Computed properties of TaNb2Mo2Si10 (Fmmm)

The starting structure is that of MoSi2 (I4/mmm), with 2/5 of the Mo replaced by Nb and 1/5 of the Mo replaced by Ta in one ordered arrangement.

Our DFT code relaxed the cell in r2SCAN, with our DFT code's soft PAW datasets, plane waves to 500 eV, Gaussian smearing of 0.1 eV. That geometry also served for the hybrid HSE06 (our DFT code). A copy was also relaxed with PBEsol (our DFT code) and the machine-learned potential MACE-MPA-0.

Computing times, on virtual CPUs of a shared AMD EPYC server
Method | k-points | One run
r2SCAN (our DFT code) | 8×8×8 | 2.3 min on 1 CPU
r2SCAN (VASP) | 8×8×8 | not given
PBEsol (our DFT code) | 8×8×8 | 93 s on 1 CPU
v2-sregTM (VASP) | 8×8×8 | not given
r2SCAN+D3(BJ) (our DFT code) | 8×8×8 | 88 s on 1 CPU
HSE06 (our DFT code) | 8×8×8 | 86 s on 16 CPUs
MACE-MPA-0 | n/a | under 1 s on 1 CPU
One run is the wall time to compute the 15-atom cell from scratch, at fixed geometry with those k-points, plus any analysis of its bands, orbitals and charges, which differs between methods.

HSE06 tends to make a metal's bands too wide and its moments too large, so a GGA is often nearer to measurement. The density of states is a broadened average over interpolated bands, and can be 20% or more from the value at the Fermi level itself.

The crystal is orthorhombic, Fmmm (No. 69), with a = 4.597 Å, b = 8.023 Å, c = 22.933 Å. Its sites are Si 16m (0, 0.167, 0.1989), 16m (0, 0.334, 0.0999), 8h (0, 0.167, 0); Nb 8i (0, 0, 0.3002); Mo 8i (0, 0, 0.0994); Ta 4b (0, 0, 1/2).

At 0 K, PBEsol finds no imaginary vibration at the zone centre.

Property | r2SCAN | HSE06 | PBEsol | MACE-MPA-0
Formation energy (eV/atom) | −0.418 | n/a | −0.557 | −0.472
Volume per atom (Å³) | 14.10 | n/a | 13.97 | 14.05
Bulk modulus (GPa) | n/a | n/a | 198 | 221
Density of states within 0.4 eV of E_F (states/eV per atom) | 0.27 | 0.23 | 0.29 | n/a
Shear modulus (GPa) | n/a | n/a | 158 | 144
Debye temperature from elasticity (K) | n/a | n/a | 665 | 638
Highest phonon at Γ (cm⁻¹) | n/a | n/a | 385 | 391

It has no band gap in r2SCAN. It has none in HSE06 either.